Ba3ReH7 (P63/mmc)

Ba3ReH7 was modelled from Ca3ReH7 (P63/mmc; itself made from Mg3ReH7 by substitution) by replacing Ca by Ba.

The geometry is from PBEsol (GPAW, 550 eV cutoff) under symmetry constraints. Single-point runs followed with the hybrid HSE06@PBE (GPAW) and r2SCAN (GPAW). Values from the machine-learned potential PET-OMat-S follow a separate relaxation.

Computing times, on virtual CPUs of a shared server
Method | k-points | One run
PBEsol (GPAW) | 7×7×3 | 3.5 min on 6 CPUs
r2SCAN (GPAW) | 7×7×3 | 12 min on 8 CPUs
HSE06@PBE (GPAW) | 4×4×2 | 4.6 min on 6 CPUs
PET-OMat-S | n/a | under 1 s on 1 CPU
One run is the wall time to compute the 22-atom cell from scratch, at fixed geometry with those k-points, plus any analysis of its bands, orbitals and charges, which differs between methods.

A machine-learned potential finds that this structure, once disturbed, distorts and gains at least 8 meV per atom. Spin-orbit coupling is left out of the properties listed below, though the crystal holds Re.

data_Ba3ReH7
_symmetry_space_group_name_H-M 'P63/mmc'
_symmetry_Int_Tables_number 194
_cell_length_a 5.74
_cell_length_b 5.74
_cell_length_c 13.728
_cell_angle_alpha 90
_cell_angle_beta 90
_cell_angle_gamma 120
loop_
_atom_site_label
_atom_site_fract_x
_atom_site_fract_y
_atom_site_fract_z
H1 0.2882 0.1441 0.0794
H2 0.3333 0.6667 0.25
Ba1 0.3333 0.6667 0.0605
Ba2 0 0 0.25
Re1 0 0 0

Property | Method and value
Band gap (eV) | PBEsol gives 0.32, HSE06@PBE gives 1.14, r2SCAN gives 0.42
Formation energy (eV/atom) | PBEsol gives −0.402, PET-OMat-S gives −0.379
Volume per atom (Å³) | PBEsol gives 17.81, PET-OMat-S gives 18.59
Harmonic-mean electron mass (m_e) | PBEsol gives 2.076
Harmonic-mean hole mass (m_e) | PBEsol gives 1.86

In PBEsol the gap is indirect; the valence edge is mainly Re d; the conduction edge is mainly Re d and Ba d.

At 0 K, PET-OMat-S finds it unstable, with imaginary vibration at the zone centre (down to 31i cm⁻¹).